Crystal record: Ru3Ni (Imm2)

The starting structure is that of Ru (P6_3/mmc), with 1/4 of the Ru replaced by Ni in one ordered arrangement.

r2SCAN: meta-GGA DFT (our DFT code), gave the structure
HSE06: hybrid DFT (our DFT code), relaxed for itself
PBEsol: plane-wave DFT (our DFT code), relaxed for itself

Computing times, on virtual CPUs of a shared AMD EPYC server
Method | k-points | One run
r2SCAN (our DFT code) | 13×13×13 | 2.5 min on 1 CPU
PBEsol (our DFT code) | 13×13×13 | 70 s on 1 CPU
r2SCAN+rVV10 (our DFT code) | 13×13×13 | 1.7 min on 1 CPU
HSE03 (our DFT code) | 11×11×11 | 3 min on 8 CPUs
HSE06 (our DFT code) | 11×11×11 | 1.9 min on 8 CPUs
RPA@r2SCAN (VASP) | n/a | not given
PBEsol+DMFT (w2dynamics) | 12×12×12 | not given
One run is the wall time to compute the 4-atom cell from scratch, at fixed geometry with those k-points, plus any analysis of its bands, orbitals and charges, which differs between methods. The RPA's time for a cell covers about twenty starts of its program, on the primitive cell and several k-meshes, which count as one run. DMFT's k-points and times are for primitive cells, which can have fewer atoms, and one run covers its bands and all the iterations of its loop.

The properties listed below are for a state with no moment on Ni. HSE06 tends to make a metal's bands too wide and its moments too large, so a GGA is often nearer to measurement. The density of states is a broadened average over interpolated bands, and can be 20% or more from the value at the Fermi level itself.

The crystal is orthorhombic (Imm2). Its primitive cell in POSCAR format:
Ru3Ni
1.0
-2.6966 0 0
0 0 -4.5579
1.3483 -4.1825 -2.279
Ni Ru
1 3
Direct
0 0.668 0
0.7476 0.5817 0.4952
0.5 0.1734 0
0.2524 0.0769 0.5048

Property | r2SCAN | HSE06 | PBEsol
Formation energy (eV/atom) | 0.130 | 0.198 | 0.114
Volume per atom (Å³) | 12.85 | 12.61 | 12.70
Bulk modulus (GPa) | 306 | 324 | 314
Density of states at E_F (states/eV per atom) | 1.01 | 0.66 | 1.07
Shear modulus (GPa) | 142 | 154 | 148
Debye temperature from elasticity (K) | 494 | 514 | 504

It has no band gap in r2SCAN, and the states at the Fermi level are mainly Ru d and Ni d. It has none in HSE03 or HSE06 either. The machine-learned potential SevenNet-0 disagrees on the shear modulus, giving 43 GPa. Dynamical mean-field theory (PBEsol+DMFT in w2dynamics; U = 8.5 eV and J = 0.93 eV on Ni d; U = 4.7 eV and J = 0.62 eV on Ru d) describes the paramagnet at 600 K. Such results depend on U and J. The paramagnet is a Fermi liquid. It has a mass enhancement of 1.3 and no large unscreened d moment.

At 0 K, PBEsol finds no imaginary vibration at the zone centre. In r2SCAN it is unstable against its elements. The RPA's numerical error is about 5 meV per atom in a crystal with a clear gap and 15 in one without, or at times three times that, so it doesn't resolve smaller differences. Its formation energies count from magnetic elements whose own energies can be 0.1 to 0.2 eV per atom off. In RPA@r2SCAN (VASP), at the r2SCAN geometry, this crystal's formation energy from the elements is 0.130 eV/atom.